Relaxed structures: NbRu3Co2Al4

Films of NbRu3Co2Al4 with (110) faces were cut to different thicknesses. Each has the bulk's composition, and bare surfaces. The in-plane lattice was held at the bulk's, and all atoms relaxed.

The (110) surface of NbRu3Co2Al4 (P4mm), 4.2 Å film, spin-polarized, relaxed in PBEsol:
20
Lattice="14.5449 0 0 0 4.2372 0 0 0 15.1185" pbc="T T F"
Al 0.042 2.119 6.408
Al 2.81 2.119 6.412
Al 5.943 2.119 6.44
Nb 11.594 2.119 6.377
Ru 1.468 0 6.53
Ru 7.292 0 6.513
Al 8.704 2.119 6.465
Ru 13.03 0 6.633
Co 10.203 0 6.735
Co 4.367 0 6.904
Co 4.367 2.119 8.214
Co 10.203 2.119 8.384
Ru 13.03 2.119 8.485
Ru 1.468 2.119 8.588
Ru 7.292 2.119 8.606
Al 0.042 0 8.71
Al 2.81 0 8.707
Al 5.943 0 8.679
Al 8.704 0 8.653
Nb 11.594 0 8.742

The (110) surface of NbRu3Co2Al4 (P4mm), 4.2 Å film, spin-polarized, relaxed in r2SCAN (doubtful):
20
Lattice="14.5729 0 0 0 4.2527 0 0 0 15.1185" pbc="T T F"
Al 0.027 2.126 6.409
Al 2.742 2.126 6.405
Nb 11.646 2.126 6.37
Ru 1.451 0 6.514
Ru 7.335 0 6.489
Al 6.015 2.126 6.467
Al 8.737 2.126 6.476
Ru 13.064 0 6.614
Co 10.208 0 6.72
Co 4.353 0 6.906
Co 4.353 2.126 8.212
Co 10.208 2.126 8.399
Ru 13.064 2.126 8.505
Al 8.737 0 8.643
Ru 1.451 2.126 8.605
Ru 7.335 2.126 8.63
Al 0.027 0 8.709
Al 2.742 0 8.714
Al 6.015 0 8.652
Nb 11.646 0 8.748

The (110) surface of NbRu3Co2Al4 (P4mm), 6.4 Å film, relaxed in PBEsol:
30
Lattice="14.5449 0 0 0 4.2372 0 0 0 17.2371" pbc="T T F"
Al 0.06 2.119 6.422
Nb 11.605 2.119 6.361
Ru 1.518 0 6.545
Ru 7.246 0 6.546
Al 8.717 2.119 6.496
Ru 13.102 0 6.58
Al 2.985 2.119 6.572
Al 5.783 2.119 6.559
Co 4.393 0 6.701
Co 10.106 0 6.672
Al 0.079 0 8.619
Al 2.951 0 8.619
Al 5.811 0 8.619
Al 8.652 0 8.619
Nb 11.527 0 8.619
Ru 1.458 2.119 8.619
Co 4.38 2.119 8.619
Ru 7.287 2.119 8.619
Co 10.176 2.119 8.619
Ru 13.009 2.119 8.619
Co 4.393 0 10.536
Co 10.106 0 10.565
Ru 1.518 0 10.692
Ru 7.246 0 10.691
Ru 13.102 0 10.657
Al 2.985 2.119 10.665
Al 5.783 2.119 10.678
Al 8.717 2.119 10.741
Al 0.06 2.119 10.815
Nb 11.605 2.119 10.876

The (110) surface of NbRu3Co2Al4 (P4mm), 6.4 Å film, relaxed in r2SCAN:
30
Lattice="14.5729 0 0 0 4.2527 0 0 0 17.2371" pbc="T T F"
Nb 11.62 2.126 6.339
Al 0.062 2.126 6.443
Ru 1.524 0 6.525
Ru 7.261 0 6.531
Al 8.736 2.126 6.51
Ru 13.123 0 6.57
Al 2.988 2.126 6.586
Al 5.798 2.126 6.573
Co 4.402 0 6.711
Co 10.127 0 6.674
Al 0.09 0 8.619
Al 2.945 0 8.619
Al 5.832 0 8.619
Al 8.656 0 8.619
Nb 11.558 0 8.619
Ru 1.464 2.126 8.619
Co 4.39 2.126 8.619
Ru 7.299 2.126 8.619
Co 10.188 2.126 8.619
Ru 13.029 2.126 8.619
Co 4.402 0 10.527
Co 10.127 0 10.563
Ru 1.524 0 10.712
Ru 7.261 0 10.707
Ru 13.123 0 10.667
Al 2.988 2.126 10.651
Al 5.798 2.126 10.665
Al 8.736 2.126 10.727
Al 0.062 2.126 10.795
Nb 11.62 2.126 10.898

The (110) surface of NbRu3Co2Al4 (P4mm), 8.5 Å film, relaxed in PBEsol:
40
Lattice="14.5449 0 0 0 4.2372 0 0 0 19.3556" pbc="T T F"
Nb 11.602 2.119 6.332
Al 0.073 2.119 6.41
Ru 1.536 0 6.543
Al 8.692 2.119 6.466
Ru 7.237 0 6.564
Ru 13.089 0 6.556
Al 3.007 2.119 6.587
Al 5.764 2.119 6.578
Co 4.39 0 6.735
Co 10.101 0 6.668
Al 0.085 0 8.613
Al 8.666 0 8.644
Nb 11.554 0 8.561
Ru 1.479 2.119 8.632
Ru 7.278 2.119 8.633
Co 10.161 2.119 8.557
Ru 13.049 2.119 8.593
Al 2.959 0 8.659
Al 5.801 0 8.662
Co 4.382 2.119 8.683
Ru 1.479 0 10.723
Co 4.382 0 10.673
Ru 7.278 0 10.722
Al 0.085 2.119 10.742
Al 2.959 2.119 10.696
Al 5.801 2.119 10.694
Al 8.666 2.119 10.711
Co 10.161 0 10.799
Ru 13.049 0 10.763
Nb 11.554 2.119 10.795
Co 4.39 2.119 12.621
Co 10.101 2.119 12.687
Al 3.007 0 12.769
Al 5.764 0 12.778
Ru 1.536 2.119 12.813
Ru 7.237 2.119 12.792
Ru 13.089 2.119 12.8
Al 0.073 0 12.946
Al 8.692 0 12.889
Nb 11.602 0 13.024

The (110) surface of NbRu3Co2Al4 (P4mm), 8.5 Å film, relaxed in r2SCAN:
40
Lattice="14.5729 0 0 0 4.2527 0 0 0 19.3556" pbc="T T F"
Nb 11.615 2.126 6.306
Al 0.081 2.126 6.43
Ru 1.544 0 6.507
Ru 7.25 0 6.528
Ru 13.113 0 6.539
Al 8.709 2.126 6.492
Al 3.01 2.126 6.61
Al 5.777 2.126 6.601
Co 4.402 0 6.733
Co 10.126 0 6.669
Al 0.101 0 8.595
Al 2.952 0 8.642
Al 5.822 0 8.644
Al 8.663 0 8.625
Nb 11.584 0 8.552
Ru 1.484 2.126 8.636
Ru 7.289 2.126 8.637
Co 10.17 2.126 8.583
Ru 13.073 2.126 8.591
Co 4.391 2.126 8.695
Ru 1.484 0 10.72
Co 4.391 0 10.661
Ru 7.289 0 10.718
Al 2.952 2.126 10.714
Al 5.822 2.126 10.711
Al 8.663 2.126 10.731
Co 10.17 0 10.773
Ru 13.073 0 10.765
Al 0.101 2.126 10.761
Nb 11.584 2.126 10.803
Co 4.402 2.126 12.622
Al 3.01 0 12.745
Co 10.126 2.126 12.687
Al 5.777 0 12.754
Ru 1.544 2.126 12.849
Ru 7.25 2.126 12.827
Ru 13.113 2.126 12.817
Al 0.081 0 12.925
Al 8.709 0 12.864
Nb 11.615 0 13.05
